Relaxed structures: In4Ga2P3As3

Biaxial strain was applied to In4Ga2P3As3 in the (001) plane. Positive strain is tensile. Indices refer to the conventional cell of the ordered crystal (Cm). On the tetragonal axes of the simpler crystal in which P and As aren't told apart, (001) is of the type {101}. The atoms and the rest of the lattice relaxed, so that the only stress is the imposed one.

In4Ga2P3As3 (Cm), relaxed in LDA (VASP):
{"group": "Cm", "cell": {"a": 17.883, "b": 4.088, "c": 8.181, "beta": 103.22}, "sites": [["As", "2a", 0.0757, 0, 0.2846], ["As", "2a", 0.2484, 0.5, 0.6286], ["As", "2a", 0.425, 0, 0.4623], ["Ga", "2a", 0.0025, 0, 0.5062], ["Ga", "2a", 0.4976, 0.5, 0.9948], ["In", "2a", 0.1591, 0.5, 0.8366], ["In", "2a", 0.1663, 0.5, 0.3252], ["In", "2a", 0.3365, 0, 0.1614], ["In", "2a", 0.3383, 0, 0.6759], ["P", "2a", 0.0735, 0, 0.7909], ["P", "2a", 0.2514, 0.5, 0.1202], ["P", "2a", 0.4258, 0, 0.9632]]}

In4Ga2P3As3 (Cm), -3% biaxial strain in the (001) plane, relaxed in LDA (VASP):
{"group": "Cm", "cell": {"a": 17.346, "b": 3.966, "c": 8.355, "beta": 103.0}, "sites": [["As", "2a", 0.0763, 0.5, 0.5378], ["As", "2a", 0.2537, 0, 0.3743], ["As", "2a", 0.4266, 0.5, 0.7181], ["Ga", "2a", 0.0013, 0, 0.0053], ["Ga", "2a", 0.496, 0.5, 0.4928], ["In", "2a", 0.1602, 0.5, 0.321], ["In", "2a", 0.1613, 0.5, 0.8352], ["In", "2a", 0.3323, 0, 0.6738], ["In", "2a", 0.3393, 0, 0.1614], ["P", "2a", 0.0752, 0.5, 0.0376], ["P", "2a", 0.2496, 0, 0.8811], ["P", "2a", 0.4281, 0.5, 0.2116]]}

In4Ga2P3As3 (Cm), -1.5% biaxial strain in the (001) plane, relaxed in LDA (VASP):
{"group": "Cm", "cell": {"a": 17.615, "b": 4.027, "c": 8.261, "beta": 103.07}, "sites": [["As", "2a", 0.0756, 0.5, 0.538], ["As", "2a", 0.2526, 0, 0.3727], ["As", "2a", 0.4253, 0.5, 0.7167], ["Ga", "2a", 0.0019, 0, 0.0051], ["Ga", "2a", 0.4968, 0.5, 0.4932], ["In", "2a", 0.161, 0.5, 0.3227], ["In", "2a", 0.1625, 0.5, 0.8372], ["In", "2a", 0.333, 0, 0.6741], ["In", "2a", 0.3402, 0, 0.1624], ["P", "2a", 0.0746, 0.5, 0.0373], ["P", "2a", 0.2491, 0, 0.8805], ["P", "2a", 0.4273, 0.5, 0.2103]]}

In4Ga2P3As3 (Cm), +1.5% biaxial strain in the (001) plane, relaxed in LDA (VASP):
{"group": "Cm", "cell": {"a": 18.152, "b": 4.15, "c": 8.112, "beta": 103.45}, "sites": [["As", "2a", 0.0765, 0, 0.2855], ["As", "2a", 0.2491, 0.5, 0.6299], ["As", "2a", 0.4255, 0, 0.4627], ["Ga", "2a", 0.0021, 0, 0.5058], ["Ga", "2a", 0.4971, 0.5, 0.9944], ["In", "2a", 0.1586, 0.5, 0.8361], ["In", "2a", 0.1657, 0.5, 0.3246], ["In", "2a", 0.3357, 0, 0.16], ["In", "2a", 0.3375, 0, 0.6743], ["P", "2a", 0.0742, 0, 0.792], ["P", "2a", 0.252, 0.5, 0.1213], ["P", "2a", 0.4261, 0, 0.9634]]}

In4Ga2P3As3 (Cm), +3% biaxial strain in the (001) plane, relaxed in LDA (VASP):
{"group": "Cm", "cell": {"a": 18.42, "b": 4.211, "c": 8.053, "beta": 103.7}, "sites": [["As", "2a", 0.0772, 0, 0.2865], ["As", "2a", 0.2498, 0.5, 0.6313], ["As", "2a", 0.4259, 0, 0.463], ["Ga", "2a", 0.0017, 0, 0.5051], ["Ga", "2a", 0.4968, 0.5, 0.9941], ["In", "2a", 0.1581, 0.5, 0.8353], ["In", "2a", 0.1652, 0.5, 0.3242], ["In", "2a", 0.335, 0, 0.1588], ["In", "2a", 0.337, 0, 0.673], ["P", "2a", 0.0747, 0, 0.7928], ["P", "2a", 0.2523, 0.5, 0.1221], ["P", "2a", 0.4263, 0, 0.964]]}

In4Ga2P3As3 (Cm), +3% biaxial strain in the (001) plane, other dimensions held, relaxed in LDA (VASP):
{"group": "Cm", "cell": {"a": 18.42, "b": 4.211, "c": 8.194, "beta": 103.6}, "sites": [["As", "2a", 0.0768, 0, 0.2859], ["As", "2a", 0.2494, 0.5, 0.6301], ["As", "2a", 0.4254, 0, 0.4628], ["Ga", "2a", 0.0019, 0, 0.5057], ["Ga", "2a", 0.4973, 0.5, 0.9944], ["In", "2a", 0.1587, 0.5, 0.8357], ["In", "2a", 0.1656, 0.5, 0.3248], ["In", "2a", 0.3355, 0, 0.1597], ["In", "2a", 0.3374, 0, 0.6739], ["P", "2a", 0.0744, 0, 0.7921], ["P", "2a", 0.2518, 0.5, 0.1216], ["P", "2a", 0.4258, 0, 0.9633]]}
